Relaxed structures: Ca2ScAgS4

A uniaxial stress strained Ca2ScAgS4 along [100]. Positive strain is tensile. Indices refer to the conventional cell of the ordered crystal (P2/m). The atoms and the rest of the lattice relaxed, so that the only stress is the imposed one.

Ca2ScAgS4 (P2/m), relaxed in HSE06 (VASP):
{"group": "P2/m", "cell": {"a": 6.676, "b": 3.92, "c": 6.845, "beta": 109.36}, "sites": [["Ag", "1a", 0, 0, 0], ["Ca", "1e", 0.5, 0.5, 0], ["Ca", "1g", 0.5, 0, 0.5], ["S", "2m", 0.2336, 0, 0.7302], ["S", "2n", 0.2353, 0.5, 0.264], ["Sc", "1f", 0, 0.5, 0.5]]}

Ca2ScAgS4 (P2/m), relaxed in r2SCAN (VASP):
{"group": "P2/m", "cell": {"a": 6.68, "b": 3.92, "c": 6.847, "beta": 109.56}, "sites": [["Ag", "1a", 0, 0, 0], ["Ca", "1e", 0.5, 0.5, 0], ["Ca", "1g", 0.5, 0, 0.5], ["S", "2m", 0.2345, 0, 0.7308], ["S", "2n", 0.2344, 0.5, 0.262], ["Sc", "1f", 0, 0.5, 0.5]]}

Ca2ScAgS4 (P2/m), -1.2% uniaxial strain along [100], relaxed in HSE06 (VASP):
{"group": "P2/m", "cell": {"a": 6.596, "b": 3.93, "c": 6.867, "beta": 109.22}, "sites": [["Ag", "1a", 0, 0, 0], ["Ca", "1e", 0.5, 0.5, 0], ["Ca", "1g", 0.5, 0, 0.5], ["S", "2m", 0.2332, 0, 0.7304], ["S", "2n", 0.2356, 0.5, 0.2639], ["Sc", "1f", 0, 0.5, 0.5]]}

Ca2ScAgS4 (P2/m), -1.2% uniaxial strain along [100], relaxed in PBEsol (VASP):
{"group": "P2/m", "cell": {"a": 6.512, "b": 3.882, "c": 6.805, "beta": 109.98}, "sites": [["Ag", "1a", 0, 0, 0], ["Ca", "1e", 0.5, 0.5, 0], ["Ca", "1g", 0.5, 0, 0.5], ["S", "2m", 0.2347, 0, 0.7307], ["S", "2n", 0.2309, 0.5, 0.2581], ["Sc", "1f", 0, 0.5, 0.5]]}

Ca2ScAgS4 (P2/m), -1.2% uniaxial strain along [100], relaxed in r2SCAN (VASP):
{"group": "P2/m", "cell": {"a": 6.599, "b": 3.93, "c": 6.87, "beta": 109.44}, "sites": [["Ag", "1a", 0, 0, 0], ["Ca", "1e", 0.5, 0.5, 0], ["Ca", "1g", 0.5, 0, 0.5], ["S", "2m", 0.2341, 0, 0.731], ["S", "2n", 0.2347, 0.5, 0.262], ["Sc", "1f", 0, 0.5, 0.5]]}

Ca2ScAgS4 (P2/m), +1.2% uniaxial strain along [100], relaxed in HSE06 (VASP):
{"group": "P2/m", "cell": {"a": 6.756, "b": 3.91, "c": 6.825, "beta": 109.56}, "sites": [["Ag", "1a", 0, 0, 0], ["Ca", "1e", 0.5, 0.5, 0], ["Ca", "1g", 0.5, 0, 0.5], ["S", "2m", 0.234, 0, 0.7301], ["S", "2n", 0.2348, 0.5, 0.2641], ["Sc", "1f", 0, 0.5, 0.5]]}

Ca2ScAgS4 (P2/m), +1.2% uniaxial strain along [100], relaxed in PBEsol (VASP):
{"group": "P2/m", "cell": {"a": 6.67, "b": 3.864, "c": 6.753, "beta": 110.18}, "sites": [["Ag", "1a", 0, 0, 0], ["Ca", "1e", 0.5, 0.5, 0], ["Ca", "1g", 0.5, 0, 0.5], ["S", "2m", 0.2353, 0, 0.7306], ["S", "2n", 0.2305, 0.5, 0.2583], ["Sc", "1f", 0, 0.5, 0.5]]}

Ca2ScAgS4 (P2/m), +1.2% uniaxial strain along [100], relaxed in r2SCAN (VASP):
{"group": "P2/m", "cell": {"a": 6.76, "b": 3.911, "c": 6.826, "beta": 109.73}, "sites": [["Ag", "1a", 0, 0, 0], ["Ca", "1e", 0.5, 0.5, 0], ["Ca", "1g", 0.5, 0, 0.5], ["S", "2m", 0.2348, 0, 0.7307], ["S", "2n", 0.2341, 0.5, 0.262], ["Sc", "1f", 0, 0.5, 0.5]]}

Ca2ScAgS4 (P2/m), +2.4% uniaxial strain along [100], relaxed in HSE06 (VASP):
{"group": "P2/m", "cell": {"a": 6.807, "b": 3.902, "c": 6.837, "beta": 109.8}, "sites": [["Ag", "1a", 0, 0, 0], ["Ca", "1f", 0, 0.5, 0.5], ["Ca", "1g", 0.5, 0, 0.5], ["S", "2m", 0.2701, 0, 0.7655], ["S", "2n", 0.2642, 0.5, 0.2343], ["Sc", "1e", 0.5, 0.5, 0]]}

Ca2ScAgS4 (P2/m), +2.4% uniaxial strain along [100], relaxed in PBEsol (VASP):
{"group": "P2/m", "cell": {"a": 6.729, "b": 3.856, "c": 6.749, "beta": 110.35}, "sites": [["Ag", "1a", 0, 0, 0], ["Ca", "1f", 0, 0.5, 0.5], ["Ca", "1g", 0.5, 0, 0.5], ["S", "2m", 0.2695, 0, 0.7644], ["S", "2n", 0.2585, 0.5, 0.2302], ["Sc", "1e", 0.5, 0.5, 0]]}

Ca2ScAgS4 (P2/m), +2.4% uniaxial strain along [100], relaxed in r2SCAN (VASP):
{"group": "P2/m", "cell": {"a": 6.807, "b": 3.902, "c": 6.84, "beta": 109.95}, "sites": [["Ag", "1a", 0, 0, 0], ["Ca", "1f", 0, 0.5, 0.5], ["Ca", "1g", 0.5, 0, 0.5], ["S", "2m", 0.2694, 0, 0.7648], ["S", "2n", 0.2621, 0.5, 0.2336], ["Sc", "1e", 0.5, 0.5, 0]]}

Ca2ScAgS4 (P2/m), +2.4% uniaxial strain along [100], other dimensions held, relaxed in HSE06 (VASP):
{"group": "P2/m", "cell": {"a": 6.836, "b": 3.92, "c": 6.864, "beta": 109.81}, "sites": [["Ag", "1a", 0, 0, 0], ["Ca", "1e", 0.5, 0.5, 0], ["Ca", "1g", 0.5, 0, 0.5], ["S", "2m", 0.2346, 0, 0.7294], ["S", "2n", 0.2338, 0.5, 0.2649], ["Sc", "1f", 0, 0.5, 0.5]]}

Ca2ScAgS4 (P2/m), +2.4% uniaxial strain along [100], other dimensions held, relaxed in PBEsol (VASP):
{"group": "P2/m", "cell": {"a": 6.749, "b": 3.872, "c": 6.797, "beta": 110.5}, "sites": [["Ag", "1a", 0, 0, 0], ["Ca", "1e", 0.5, 0.5, 0], ["Ca", "1g", 0.5, 0, 0.5], ["S", "2m", 0.236, 0, 0.7298], ["S", "2n", 0.2291, 0.5, 0.2589], ["Sc", "1f", 0, 0.5, 0.5]]}

Ca2ScAgS4 (P2/m), +2.4% uniaxial strain along [100], other dimensions held, relaxed in r2SCAN (VASP):
{"group": "P2/m", "cell": {"a": 6.84, "b": 3.92, "c": 6.866, "beta": 110.0}, "sites": [["Ag", "1a", 0, 0, 0], ["Ca", "1e", 0.5, 0.5, 0], ["Ca", "1g", 0.5, 0, 0.5], ["S", "2m", 0.2355, 0, 0.73], ["S", "2n", 0.233, 0.5, 0.2627], ["Sc", "1f", 0, 0.5, 0.5]]}
